Relaxed structures: Mg2SiO4

In Mg2SiO4, one Mg atom in 12 (site 2 of 2) was replaced by Cu or Bi. All runs used one cell of 42 atoms, in which the atoms and the lattice relaxed.

Cu substituting for Mg (site 2 of 2) in Mg2SiO4 (P-3m1), 1 in 12, spin-polarized, relaxed in HSE06:
{"group": "P-1", "cell": {"a": 7.584, "b": 7.643, "c": 7.675, "alpha": 84.5, "beta": 84.77, "gamma": 85.42}, "sites": [["Cu", "1c", 0, 0.5, 0], ["Mg", "1a", 0, 0, 0], ["Mg", "1b", 0, 0, 0.5], ["Mg", "1d", 0.5, 0, 0], ["Mg", "2i", 0.1662, 0.6645, 0.668], ["Mg", "2i", 0.3304, 0.331, 0.3346], ["Mg", "2i", 0.3317, 0.3318, 0.8327], ["Mg", "2i", 0.3325, 0.8331, 0.3339], ["O", "2i", 0.0706, 0.2565, 0.4435], ["O", "2i", 0.0733, 0.8867, 0.2648], ["O", "2i", 0.0975, 0.4179, 0.7418], ["O", "2i", 0.1112, 0.7312, 0.9289], ["O", "2i", 0.2173, 0.5982, 0.408], ["O", "2i", 0.2455, 0.9101, 0.5801], ["O", "2i", 0.256, 0.4443, 0.0718], ["O", "2i", 0.2627, 0.0706, 0.8857], ["O", "2i", 0.4041, 0.5924, 0.7849], ["O", "2i", 0.409, 0.217, 0.5966], ["O", "2i", 0.4208, 0.7533, 0.089], ["O", "2i", 0.4467, 0.07, 0.2575], ["Si", "2i", 0.0217, 0.6929, 0.3622], ["Si", "2i", 0.3085, 0.6394, 0.9779], ["Si", "2i", 0.3583, 0.0227, 0.6918]]}

Cu substituting for Mg (site 2 of 2) in Mg2SiO4 (P-3m1), 1 in 12, spin-polarized, relaxed in PBEsol:
{"group": "P-1", "cell": {"a": 7.578, "b": 7.655, "c": 7.693, "alpha": 84.39, "beta": 84.52, "gamma": 85.22}, "sites": [["Cu", "1c", 0, 0.5, 0], ["Mg", "1a", 0, 0, 0], ["Mg", "1b", 0, 0, 0.5], ["Mg", "1d", 0.5, 0, 0], ["Mg", "2i", 0.165, 0.6644, 0.669], ["Mg", "2i", 0.3301, 0.3316, 0.8337], ["Mg", "2i", 0.3302, 0.3312, 0.3363], ["Mg", "2i", 0.3328, 0.8329, 0.3342], ["O", "2i", 0.0716, 0.2563, 0.4425], ["O", "2i", 0.0737, 0.8873, 0.2642], ["O", "2i", 0.098, 0.4185, 0.7416], ["O", "2i", 0.1102, 0.7346, 0.929], ["O", "2i", 0.219, 0.5968, 0.4083], ["O", "2i", 0.2449, 0.909, 0.5798], ["O", "2i", 0.254, 0.4443, 0.0732], ["O", "2i", 0.2615, 0.0702, 0.8869], ["O", "2i", 0.4054, 0.5921, 0.785], ["O", "2i", 0.4086, 0.2175, 0.596], ["O", "2i", 0.422, 0.7537, 0.0897], ["O", "2i", 0.4454, 0.0713, 0.2575], ["Si", "2i", 0.0218, 0.6923, 0.3622], ["Si", "2i", 0.3082, 0.6405, 0.9784], ["Si", "2i", 0.3579, 0.022, 0.6917]]}

Cu substituting for Mg (site 2 of 2) in Mg2SiO4 (P-3m1), 1 in 12, spin-polarized, relaxed in r2SCAN:
{"group": "P-1", "cell": {"a": 7.575, "b": 7.638, "c": 7.674, "alpha": 84.44, "beta": 84.65, "gamma": 85.28}, "sites": [["Cu", "1c", 0, 0.5, 0], ["Mg", "1a", 0, 0, 0], ["Mg", "1b", 0, 0, 0.5], ["Mg", "1d", 0.5, 0, 0], ["Mg", "2i", 0.1657, 0.6645, 0.6684], ["Mg", "2i", 0.3304, 0.3312, 0.3354], ["Mg", "2i", 0.331, 0.3318, 0.8331], ["Mg", "2i", 0.3327, 0.8331, 0.334], ["O", "2i", 0.0708, 0.2564, 0.443], ["O", "2i", 0.0735, 0.887, 0.2645], ["O", "2i", 0.0975, 0.418, 0.7413], ["O", "2i", 0.111, 0.7332, 0.9288], ["O", "2i", 0.2183, 0.5975, 0.4081], ["O", "2i", 0.2455, 0.9099, 0.5801], ["O", "2i", 0.2554, 0.4444, 0.0724], ["O", "2i", 0.2623, 0.0707, 0.8862], ["O", "2i", 0.4045, 0.5922, 0.7848], ["O", "2i", 0.4089, 0.2173, 0.5963], ["O", "2i", 0.4212, 0.7534, 0.0891], ["O", "2i", 0.446, 0.0706, 0.2575], ["Si", "2i", 0.022, 0.6927, 0.3622], ["Si", "2i", 0.3084, 0.64, 0.978], ["Si", "2i", 0.3582, 0.0225, 0.6918]]}

Cu substituting for Mg (site 2 of 2) in Mg2SiO4 (P-3m1), 1 in 12, spin-polarized, relaxed in r2SCAN+rVV10:
{"group": "P-1", "cell": {"a": 7.579, "b": 7.606, "c": 7.629, "alpha": 85.4, "beta": 84.43, "gamma": 84.33}, "sites": [["Cu", "1f", 0.5, 0, 0.5], ["Mg", "1e", 0.5, 0.5, 0], ["Mg", "1g", 0, 0.5, 0.5], ["Mg", "1h", 0.5, 0.5, 0.5], ["Mg", "2i", 0.1656, 0.1676, 0.1648], ["Mg", "2i", 0.1658, 0.6669, 0.1661], ["Mg", "2i", 0.1688, 0.1647, 0.6642], ["Mg", "2i", 0.3358, 0.8315, 0.8316], ["O", "2i", 0.0542, 0.2415, 0.4284], ["O", "2i", 0.0797, 0.411, 0.743], ["O", "2i", 0.0922, 0.9022, 0.2825], ["O", "2i", 0.0958, 0.7204, 0.9073], ["O", "2i", 0.2387, 0.6108, 0.4249], ["O", "2i", 0.2403, 0.4304, 0.051], ["O", "2i", 0.2534, 0.9187, 0.5908], ["O", "2i", 0.2785, 0.093, 0.9003], ["O", "2i", 0.3879, 0.5706, 0.7605], ["O", "2i", 0.4112, 0.7444, 0.0783], ["O", "2i", 0.4231, 0.0607, 0.2254], ["O", "2i", 0.4332, 0.2265, 0.6128], ["Si", "2i", 0.1422, 0.8071, 0.4759], ["Si", "2i", 0.1911, 0.5238, 0.8566], ["Si", "2i", 0.479, 0.1364, 0.8127]]}

Bi substituting for Mg (site 2 of 2) in Mg2SiO4 (P-3m1), 1 in 12, spin-polarized, relaxed in HSE06:
{"group": "P-1", "cell": {"a": 7.625, "b": 7.728, "c": 8.051, "alpha": 88.11, "beta": 82.76, "gamma": 85.38}, "sites": [["Bi", "1d", 0.5, 0, 0], ["Mg", "1a", 0, 0, 0], ["Mg", "1b", 0, 0, 0.5], ["Mg", "1c", 0, 0.5, 0], ["Mg", "2i", 0.1589, 0.6744, 0.6708], ["Mg", "2i", 0.3246, 0.3433, 0.8195], ["Mg", "2i", 0.3359, 0.8203, 0.3416], ["Mg", "2i", 0.3407, 0.3268, 0.3622], ["O", "2i", 0.0755, 0.2599, 0.4479], ["O", "2i", 0.0797, 0.4337, 0.7458], ["O", "2i", 0.0854, 0.8676, 0.2811], ["O", "2i", 0.1175, 0.7458, 0.9299], ["O", "2i", 0.2206, 0.5876, 0.4154], ["O", "2i", 0.2358, 0.9114, 0.573], ["O", "2i", 0.2393, 0.0895, 0.8519], ["O", "2i", 0.2498, 0.452, 0.0417], ["O", "2i", 0.4047, 0.2304, 0.5961], ["O", "2i", 0.4061, 0.6034, 0.7771], ["O", "2i", 0.4203, 0.728, 0.0994], ["O", "2i", 0.4587, 0.0577, 0.3023], ["Si", "2i", 0.0291, 0.6808, 0.3664], ["Si", "2i", 0.3073, 0.6412, 0.9693], ["Si", "2i", 0.3469, 0.0361, 0.6695]]}

Bi substituting for Mg (site 2 of 2) in Mg2SiO4 (P-3m1), 1 in 12, spin-polarized, relaxed in PBEsol:
{"group": "P-1", "cell": {"a": 7.662, "b": 7.731, "c": 7.968, "alpha": 87.04, "beta": 83.07, "gamma": 85.17}, "sites": [["Bi", "1d", 0.5, 0, 0], ["Mg", "1a", 0, 0, 0], ["Mg", "1b", 0, 0, 0.5], ["Mg", "1c", 0, 0.5, 0], ["Mg", "2i", 0.1598, 0.6734, 0.6705], ["Mg", "2i", 0.3251, 0.3421, 0.8209], ["Mg", "2i", 0.3357, 0.8208, 0.3414], ["Mg", "2i", 0.3378, 0.3316, 0.3521], ["O", "2i", 0.0754, 0.2589, 0.4479], ["O", "2i", 0.0812, 0.4322, 0.7488], ["O", "2i", 0.0843, 0.8723, 0.2746], ["O", "2i", 0.1165, 0.7426, 0.9303], ["O", "2i", 0.2194, 0.5885, 0.4144], ["O", "2i", 0.2354, 0.9107, 0.5717], ["O", "2i", 0.2392, 0.0885, 0.8518], ["O", "2i", 0.2514, 0.4469, 0.0507], ["O", "2i", 0.4052, 0.2336, 0.5927], ["O", "2i", 0.4055, 0.601, 0.7784], ["O", "2i", 0.4212, 0.7262, 0.1025], ["O", "2i", 0.4578, 0.059, 0.3026], ["Si", "2i", 0.0273, 0.6835, 0.3635], ["Si", "2i", 0.3072, 0.6385, 0.9728], ["Si", "2i", 0.3473, 0.037, 0.6665]]}

Bi substituting for Mg (site 2 of 2) in Mg2SiO4 (P-3m1), 1 in 12, spin-polarized, relaxed in r2SCAN:
{"group": "P-1", "cell": {"a": 7.637, "b": 7.716, "c": 8.008, "alpha": 87.56, "beta": 82.89, "gamma": 85.28}, "sites": [["Bi", "1d", 0.5, 0, 0], ["Mg", "1a", 0, 0, 0], ["Mg", "1b", 0, 0, 0.5], ["Mg", "1c", 0, 0.5, 0], ["Mg", "2i", 0.1592, 0.674, 0.6708], ["Mg", "2i", 0.3247, 0.3428, 0.82], ["Mg", "2i", 0.3361, 0.8203, 0.3419], ["Mg", "2i", 0.3396, 0.329, 0.3569], ["O", "2i", 0.0752, 0.2593, 0.4481], ["O", "2i", 0.0801, 0.4327, 0.7472], ["O", "2i", 0.0852, 0.8701, 0.2779], ["O", "2i", 0.117, 0.7438, 0.9306], ["O", "2i", 0.2201, 0.5881, 0.4149], ["O", "2i", 0.2356, 0.9113, 0.5724], ["O", "2i", 0.2388, 0.0891, 0.8513], ["O", "2i", 0.2505, 0.4488, 0.0462], ["O", "2i", 0.4048, 0.2323, 0.5944], ["O", "2i", 0.4056, 0.6022, 0.7783], ["O", "2i", 0.4203, 0.7262, 0.1015], ["O", "2i", 0.4586, 0.0582, 0.3034], ["Si", "2i", 0.0285, 0.6822, 0.3649], ["Si", "2i", 0.3071, 0.6394, 0.9715], ["Si", "2i", 0.3469, 0.0367, 0.6679]]}

Bi substituting for Mg (site 2 of 2) in Mg2SiO4 (P-3m1), 1 in 12, spin-polarized, relaxed in r2SCAN+rVV10:
{"group": "P-1", "cell": {"a": 7.63, "b": 7.691, "c": 7.943, "alpha": 87.02, "beta": 82.98, "gamma": 85.21}, "sites": [["Bi", "1d", 0.5, 0, 0], ["Mg", "1a", 0, 0, 0], ["Mg", "1b", 0, 0, 0.5], ["Mg", "1c", 0, 0.5, 0], ["Mg", "2i", 0.1596, 0.6737, 0.6709], ["Mg", "2i", 0.3248, 0.3424, 0.8203], ["Mg", "2i", 0.3363, 0.8202, 0.3422], ["Mg", "2i", 0.3379, 0.3316, 0.3516], ["O", "2i", 0.0751, 0.2588, 0.4481], ["O", "2i", 0.0805, 0.4319, 0.7484], ["O", "2i", 0.0852, 0.8724, 0.2749], ["O", "2i", 0.1168, 0.7421, 0.9312], ["O", "2i", 0.2195, 0.5885, 0.4146], ["O", "2i", 0.2353, 0.9112, 0.572], ["O", "2i", 0.2385, 0.0891, 0.8508], ["O", "2i", 0.2513, 0.446, 0.0509], ["O", "2i", 0.4048, 0.2345, 0.5923], ["O", "2i", 0.4051, 0.6012, 0.7792], ["O", "2i", 0.4209, 0.7251, 0.1032], ["O", "2i", 0.4588, 0.0581, 0.3038], ["Si", "2i", 0.028, 0.6835, 0.3636], ["Si", "2i", 0.3072, 0.6379, 0.9736], ["Si", "2i", 0.3468, 0.0378, 0.6662]]}
